Relaxed structures: Ce2BiO2

Biaxial strain was applied to Ce2BiO2 in the (100) plane. Positive strain is tensile. The atoms and the rest of the lattice relaxed, so that the only stress is the imposed one.

Ce2BiO2 (I4/mmm), -3% biaxial strain in the (100) plane, spin-polarized, relaxed in PBEsol (VASP):
{"group": "Immm", "cell": {"a": 3.854, "b": 4.064, "c": 12.388}, "sites": [["Bi", "2a", 0, 0, 0], ["Ce", "4i", 0, 0, 0.3449], ["O", "4j", 0, 0.5, 0.2521]]}

Ce2BiO2 (I4/mmm), -1.5% biaxial strain in the (100) plane, spin-polarized, relaxed in PBEsol (VASP):
{"group": "Immm", "cell": {"a": 3.914, "b": 4.017, "c": 12.579}, "sites": [["Bi", "2a", 0, 0, 0], ["Ce", "4i", 0, 0, 0.344], ["O", "4j", 0, 0.5, 0.251]]}

Ce2BiO2 (I4/mmm), +1.5% biaxial strain in the (100) plane, spin-polarized, relaxed in PBEsol (VASP):
{"group": "Immm", "cell": {"a": 3.927, "b": 4.033, "c": 12.962}, "sites": [["Bi", "2a", 0, 0, 0], ["Ce", "4i", 0, 0, 0.342], ["O", "4j", 0, 0.5, 0.2508]]}

Ce2BiO2 (I4/mmm), +3% biaxial strain in the (100) plane, spin-polarized, relaxed in PBEsol (VASP):
{"group": "Immm", "cell": {"a": 3.885, "b": 4.093, "c": 13.154}, "sites": [["Bi", "2a", 0, 0, 0], ["Ce", "4i", 0, 0, 0.341], ["O", "4j", 0, 0.5, 0.2517]]}

Ce2BiO2 (I4/mmm), +3% biaxial strain in the (100) plane, other dimensions held, spin-polarized, relaxed in PBEsol (VASP):
{"group": "Immm", "cell": {"a": 3.974, "b": 4.093, "c": 13.154}, "sites": [["Bi", "2a", 0, 0, 0], ["Ce", "4i", 0, 0, 0.3396], ["O", "4j", 0, 0.5, 0.2507]]}
